Relaxed structures: AuCuSn8

Films of AuCuSn8 with (010) faces were cut to different thicknesses. Each has the bulk's composition, and bare surfaces. Indices refer to the conventional cell of the ordered crystal (C222). The in-plane lattice was held at the bulk's, and all atoms relaxed.

AuCuSn8 (C222), relaxed in PBEsol (VASP):
{"group": "C222", "cell": {"a": 6.435, "b": 11.607, "c": 6.45}, "sites": [["Au", "2a", 0, 0, 0], ["Cu", "2c", 0, 0.5, 0.5], ["Sn", "8l", 0.1585, 0.3711, 0.1776], ["Sn", "8l", 0.173, 0.1267, 0.6618]]}

The (010) surface of AuCuSn8 (C222), 5.8 Å film, relaxed in PBEsol (VASP):
10
Lattice="6.4503 0 0 0 6.4346 0 0 0 15.9923" pbc="T T F"
Sn 1.115 0.987 6.619
Sn 4.219 2.109 6.62
Sn 2.231 4.326 6.62
Sn 5.336 5.448 6.619
Cu 3.225 0 7.996
Au 0 3.217 7.996
Sn 5.336 0.987 9.373
Sn 2.231 2.109 9.373
Sn 4.219 4.326 9.373
Sn 1.115 5.448 9.373

The (010) surface of AuCuSn8 (C222), 11.6 Å film, relaxed in PBEsol (VASP):
20
Lattice="6.4503 0 0 0 6.4346 0 0 0 21.7955" pbc="T T F"
Sn 1.162 1.001 6.605
Sn 4.227 2.057 6.624
Sn 2.223 4.378 6.624
Sn 5.288 5.433 6.605
Au 0 3.217 8.055
Cu 3.225 0 8.195
Sn 5.345 1.006 9.488
Sn 2.196 2.136 9.453
Sn 4.254 4.299 9.453
Sn 1.105 5.428 9.488
Sn 2.196 1.082 12.342
Sn 5.345 2.211 12.308
Sn 1.105 4.224 12.308
Sn 4.254 5.353 12.342
Cu 3.225 3.217 13.6
Au 0 0 13.74
Sn 4.227 1.161 15.171
Sn 1.162 2.216 15.19
Sn 5.288 4.219 15.19
Sn 2.223 5.274 15.171

The (010) surface of AuCuSn8 (C222), 17.4 Å film, relaxed in PBEsol (VASP):
30
Lattice="6.4503 0 0 0 6.4346 0 0 0 27.5988" pbc="T T F"
Sn 1.161 0.99 6.623
Sn 4.216 2.055 6.635
Sn 2.234 4.38 6.635
Sn 5.289 5.444 6.623
Au 0 3.217 8.049
Cu 3.225 0 8.214
Sn 5.349 1.002 9.494
Sn 2.194 2.144 9.474
Sn 4.256 4.29 9.474
Sn 1.101 5.433 9.494
Sn 5.313 2.2 12.313
Sn 1.137 4.234 12.313
Sn 2.191 1.114 12.364
Sn 4.26 5.32 12.364
Au 0 0 13.799
Cu 3.225 3.217 13.799
Sn 4.26 1.114 15.235
Sn 2.191 5.32 15.235
Sn 1.137 2.2 15.285
Sn 5.313 4.234 15.285
Sn 1.101 1.002 18.104
Sn 4.256 2.144 18.125
Sn 2.194 4.29 18.125
Sn 5.349 5.433 18.104
Cu 3.225 0 19.385
Au 0 3.217 19.55
Sn 5.289 0.99 20.976
Sn 2.234 2.055 20.963
Sn 4.216 4.38 20.963
Sn 1.161 5.444 20.976
